Relaxed structures: SnGeO2

In SnGeO2, every Ge atom was replaced by Mg, Zn or Cd. Each began in the structure of SnGeO2, and the atoms and the lattice relaxed within its symmetry.

SnGeO2 (P4/nmm), relaxed in LDA (GPAW):
{"group": "P4/nmm", "origin": 2, "cell": {"a": 3.646, "c": 8.822}, "sites": [["Ge", "2c", 0.25, 0.25, 0.6104], ["O", "2a", 0.25, 0.75, 0], ["O", "2b", 0.25, 0.75, 0.5], ["Sn", "2c", 0.25, 0.25, 0.1341]]}

SnMgO2 (P4/nmm), unstable to distortion according to a learned potential, relaxed in rev-vdW-DF2 (VASP):
{"group": "P4/nmm", "origin": 2, "cell": {"a": 3.941, "c": 8.968}, "sites": [["Mg", "2c", 0.25, 0.25, 0.4834], ["O", "2a", 0.25, 0.75, 0], ["O", "2b", 0.25, 0.75, 0.5], ["Sn", "2c", 0.25, 0.25, 0.1265]]}

SnMgO2 (P4/nmm), unstable to distortion according to a learned potential, relaxed in LDA (SIESTA):
{"group": "P4/nmm", "origin": 2, "cell": {"a": 3.919, "c": 8.589}, "sites": [["Mg", "2c", 0.25, 0.25, 0.4878], ["O", "2a", 0.25, 0.75, 0], ["O", "2b", 0.25, 0.75, 0.5], ["Sn", "2c", 0.25, 0.25, 0.1308]]}

SnZnO2 (P4/nmm), unstable to distortion according to a learned potential, relaxed in LDA (GPAW):
{"group": "P4/nmm", "origin": 2, "cell": {"a": 3.845, "c": 8.542}, "sites": [["O", "2a", 0.25, 0.75, 0], ["O", "2b", 0.25, 0.75, 0.5], ["Sn", "2c", 0.25, 0.25, 0.1302], ["Zn", "2c", 0.25, 0.25, 0.4505]]}

SnCdO2 (P4/nmm), unstable to distortion according to a learned potential, relaxed in rev-vdW-DF2 (VASP):
{"group": "P4/nmm", "origin": 2, "cell": {"a": 4.173, "c": 8.203}, "sites": [["Cd", "2c", 0.25, 0.25, 0.5833], ["O", "2a", 0.25, 0.75, 0], ["O", "2b", 0.25, 0.75, 0.5], ["Sn", "2c", 0.25, 0.25, 0.1287]]}

SnCdO2 (P4/nmm), unstable to distortion according to a learned potential, relaxed in LDA (SIESTA):
{"group": "P4/nmm", "origin": 2, "cell": {"a": 4.098, "c": 7.688}, "sites": [["Cd", "2c", 0.25, 0.25, 0.5897], ["O", "2a", 0.25, 0.75, 0], ["O", "2b", 0.25, 0.75, 0.5], ["Sn", "2c", 0.25, 0.25, 0.1388]]}

SnCdO2 (P4/nmm), held on the lattice of SnGeO2, relaxed in rev-vdW-DF2 (VASP):
{"group": "P4/nmm", "origin": 2, "cell": {"a": 3.729, "c": 9.225}, "sites": [["Cd", "2c", 0.25, 0.25, 0.6198], ["O", "2a", 0.25, 0.75, 0], ["O", "2b", 0.25, 0.75, 0.5], ["Sn", "2c", 0.25, 0.25, 0.1319]]}

SnCdO2 (P4/nmm), held on the lattice of SnGeO2, relaxed in LDA (SIESTA):
{"group": "P4/nmm", "origin": 2, "cell": {"a": 3.695, "c": 8.861}, "sites": [["Cd", "2c", 0.25, 0.25, 0.62], ["O", "2a", 0.25, 0.75, 0], ["O", "2b", 0.25, 0.75, 0.5], ["Sn", "2c", 0.25, 0.25, 0.1377]]}
